Relaxed structures: W2C

In W2C, one C atom in 9 (site 1 of 2) was replaced by B, N or F. All runs used one cell of 27 atoms, in which the atoms and the lattice relaxed.

B substituting for C (site 1 of 2) in W2C (P-31m), 1 in 9, relaxed in PBE (VASP):
{"group": "R-3m", "cell": {"a": 9.119, "c": 14.313}, "sites": [["B", "3a", 0, 0, 0], ["C", "6c", 0, 0, 0.3327], ["C", "18g", 0, 0.3314, 0.5], ["W", "18h", 0.1081, 0.554, 0.5837], ["W", "18h", 0.1105, 0.5553, 0.9174], ["W", "18h", 0.1107, 0.5554, 0.252]]}

N substituting for C (site 1 of 2) in W2C (P-31m), 1 in 9, relaxed in PBE (VASP):
{"group": "R-3m", "cell": {"a": 9.083, "c": 14.327}, "sites": [["C", "6c", 0, 0, 0.3349], ["C", "18g", 0, 0.3356, 0.5], ["N", "3a", 0, 0, 0], ["W", "18h", 0.1098, 0.2196, 0.2513], ["W", "18h", 0.1106, 0.2212, 0.5828], ["W", "18h", 0.1111, 0.2221, 0.9178]]}

F substituting for C (site 1 of 2) in W2C (P-31m), 1 in 9, relaxed in PBE (VASP):
{"group": "R-3m", "cell": {"a": 9.244, "c": 14.147}, "sites": [["C", "6c", 0, 0, 0.3373], ["C", "18g", 0, 0.332, 0.5], ["F", "3a", 0, 0, 0], ["W", "18h", 0.0869, 0.5435, 0.5854], ["W", "18h", 0.1069, 0.2137, 0.2485], ["W", "18h", 0.1094, 0.5547, 0.2504]]}
